Trigonal BaCuSO6 from first principles

BaCuSO6 was modelled from BaCuTeO6 (P312) by replacing Te by S.

Structure relaxed by r2SCAN in the program VASP. Also run on that structure: PBEsol+SOC (VASP). Relaxed separately: PBEsol (VASP).

Computing times, on virtual CPUs of a shared Intel Xeon server
Method | k-points | One run
r2SCAN (VASP) | 7×7×6 | not given
r2SCAN (GPAW) | 7×7×6 | 2.8 min on 8 CPUs
PBEsol (VASP) | 7×7×6 | not given
PBEsol+SOC (VASP) | 7×7×6 | not given
revTPSS (VASP) | 7×7×6 | not given
PBEsol+DMFT (w2dynamics) | 8×8×6 | not given
One run is the wall time to compute the 9-atom cell from scratch, at fixed geometry with those k-points, plus any analysis of its bands, orbitals and charges, which differs between methods. DMFT's k-points and times are for primitive cells, which can have fewer atoms, and one run covers its bands and all the iterations of its loop.

r2SCAN tends to overstate a metal's moments. r2SCAN often misses the gap of magnetic compounds like this one. The formation energy's elemental references include the S8 molecule. The density of states is a broadened average over interpolated bands, and can be 20% or more from the value at the Fermi level itself. The spins were started parallel, and another order may lie lower.

Formation energy (eV/atom): r2SCAN gives −1.363, PBEsol gives −1.345
Spin moment per atom (μB): r2SCAN gives 0.11, PBEsol gives 0.11, PBEsol+SOC gives 0.11
Volume per atom (Å³): r2SCAN gives 12.85, PBEsol gives 12.75
Density of states at E_F (states/eV per atom): r2SCAN gives 0.42, PBEsol gives 0.52, PBEsol+SOC gives 0.52

It has no band gap in r2SCAN, and the states at the Fermi level are mainly O p and Cu d. GAM in the program VASP disagrees on the formation energy, giving −0.942 eV/atom. The hybrid HSE06 in the program VASP has no result, as it failed a test of convergence. Dynamical mean-field theory (PBEsol+DMFT in w2dynamics; U = 9.4 eV and J = 0.98 eV on Cu d; a static U of 8 eV on O p and 3 eV on S p) describes the paramagnet at 600 K. Such results depend on U and J, and some true Mott insulators stay metals. The paramagnet is a Fermi liquid. It has a mass enhancement of 1.2 and no large unscreened d moment.

At 0 K, the machine-learned potential MACE-MPA-0 finds no imaginary vibration in a supercell of 72 atoms.

The crystal is trigonal (P312). Its primitive cell in POSCAR format:
BaCuSO6
1.0
4.8492 0 0
-2.4246 4.1995 0
0 0 5.6801
O Cu S Ba
6 1 1 1
Direct
0.4066 0.0434 0.671
0.9566 0.3632 0.671
0.6368 0.5934 0.671
0.9566 0.5934 0.329
0.6368 0.0434 0.329
0.4066 0.3632 0.329
0.3333 0.6667 0.5
0.6667 0.3333 0.5
0 0 0